Relaxed structures: ScZn12

One point defect at a time was put into ScZn12: Zn vacancy (14-fold site); H interstitial. The perfect cell has 26 atoms. Its lattice was held, and the atoms relaxed.

ScZn12 (C2/m), relaxed in PBEsol (VASP):
{"group": "C2/m", "cell": {"a": 10.016, "b": 8.635, "c": 5.075, "beta": 120.45}, "sites": [["Sc", "2a", 0, 0, 0], ["Zn", "4e", 0.25, 0.25, 0], ["Zn", "4f", 0.25, 0.25, 0.5], ["Zn", "4g", 0, 0.3517, 0], ["Zn", "4h", 0, 0.2133, 0.5], ["Zn", "4i", 0.1484, 0.5, 0.6486], ["Zn", "4i", 0.214, 0, 0.7133]]}

A neutral Zn vacancy (14-fold site) in ScZn12 (C2/m), 26-atom cell, relaxed in PBEsol (VASP):
25
Lattice="-4.3173 4.3173 2.5376 4.3173 4.3173 2.5376 4.3173 4.3173 -7.6128" pbc="T T T"
Zn 2.458 4.337 -5.061
Zn 4.321 6.135 -5.084
Zn 2.176 6.543 -3.826
Zn 6.471 6.506 -3.821
Zn 2.168 10.718 -3.834
Zn 4.299 7.368 -2.56
Zn 4.319 9.93 -2.564
Zn 1.287 4.317 -2.538
Sc 4.318 4.317 -2.538
Zn 0.002 6.799 -2.547
Zn 1.863 8.631 -2.502
Zn 2.147 6.46 -1.267
Zn 6.464 6.492 -1.271
Zn 0.001 3.022 0.026
Zn 2.458 4.297 -0.014
Zn -0.019 5.584 0.022
Zn 4.319 6.153 0.01
Zn 3.016 8.635 0
Zn -2.15 2.234 1.296
Zn -2.142 6.409 1.288
Zn 2.154 6.446 1.284
Sc -4.296 4.317 2.538
Zn 1.272 4.317 2.538
Zn 0.003 6.817 2.546
Zn 1.863 8.638 2.502

A neutral H interstitial in ScZn12 (C2/m), 26-atom cell, relaxed in PBEsol (VASP):
27
Lattice="-4.3173 4.3173 2.5376 4.3173 4.3173 2.5376 4.3173 4.3173 -7.6128" pbc="T T T"
Zn 6.418 6.444 -6.323
Zn 2.297 4.233 -5.084
Zn 4.268 5.828 -5.087
H 4.268 7.846 -5.036
Zn 2.157 6.383 -3.78
Zn 6.379 6.383 -3.78
Zn 6.436 10.761 -3.786
Zn -0.049 6.823 -2.568
Zn 1.221 4.254 -2.534
Zn 1.922 8.551 -2.547
Zn 4.268 9.886 -2.49
Sc 4.268 12.893 -2.542
Zn 4.268 7.274 -2.395
Zn 2.089 6.401 -1.264
Zn -0.049 2.94 -0.109
Zn 2.356 4.271 0.02
Zn -0.049 5.533 -0.044
Zn 4.268 6.032 0.031
Sc -0.049 8.577 0.014
Zn 2.997 8.571 0.003
Zn -2.151 6.461 1.243
Zn 2.052 6.461 1.243
Zn 2.13 10.718 1.273
Zn -1.491 4.348 2.542
Zn 1.392 4.348 2.542
Zn -0.049 6.847 2.576
Zn 1.862 8.588 2.558
